Relaxed structures: Mn2V2Cr3Ru

In Mn2V2Cr3Ru, every V atom was replaced by Nb, Mo or Ta. Each began in the structure of Mn2V2Cr3Ru, and the atoms and the lattice relaxed within its symmetry.

Mn2V2Cr3Ru (Pmmm), spin-polarized, relaxed in rMS-RPBEl (VASP) (doubtful):
{"group": "Pmmm", "cell": {"a": 2.979, "b": 4.188, "c": 8.309}, "sites": [["Cr", "1f", 0.5, 0.5, 0], ["Cr", "2s", 0.5, 0, 0.2483], ["Mn", "1a", 0, 0, 0], ["Mn", "1c", 0, 0, 0.5], ["Ru", "1h", 0.5, 0.5, 0.5], ["V", "2r", 0, 0.5, 0.247]]}

Ta2Mn2Cr3Ru (Pmmm), spin-polarized, relaxed in rMS-RPBEl (VASP) (doubtful):
{"group": "Pmmm", "cell": {"a": 3.089, "b": 4.265, "c": 8.543}, "sites": [["Cr", "1f", 0.5, 0.5, 0], ["Cr", "2s", 0.5, 0, 0.2473], ["Mn", "1a", 0, 0, 0], ["Mn", "1c", 0, 0, 0.5], ["Ru", "1h", 0.5, 0.5, 0.5], ["Ta", "2r", 0, 0.5, 0.2467]]}

Ta2Mn2Cr3Ru (Pmmm), held on the lattice of Mn2V2Cr3Ru, spin-polarized, relaxed in PBEsol (our DFT code):
{"group": "Pmmm", "cell": {"a": 2.871, "b": 4.087, "c": 8.055}, "sites": [["Cr", "1f", 0.5, 0.5, 0], ["Cr", "2s", 0.5, 0, 0.2457], ["Mn", "1a", 0, 0, 0], ["Mn", "1c", 0, 0, 0.5], ["Ru", "1h", 0.5, 0.5, 0.5], ["Ta", "2r", 0, 0.5, 0.2427]]}
